Relaxed structures: Cu

In pure Cu, every Cu atom was replaced by Ru or Pd. Each began in the structure of Cu, and the atoms and the lattice relaxed within its symmetry.

Cu (P63/mmc), relaxed in BLYP (VASP):
{"group": "P6_3/mmc", "cell": {"a": 2.62, "c": 4.3}, "sites": [["Cu", "2c", "1/3", "2/3", 0.25]]}

Ru (P63/mmc), relaxed in BLYP (VASP):
{"group": "P6_3/mmc", "cell": {"a": 2.77, "c": 4.35}, "sites": [["Ru", "2c", "1/3", "2/3", 0.25]]}

Pd (P63/mmc), relaxed in BLYP (VASP):
{"group": "P6_3/mmc", "cell": {"a": 2.823, "c": 4.766}, "sites": [["Pd", "2c", "1/3", "2/3", 0.25]]}
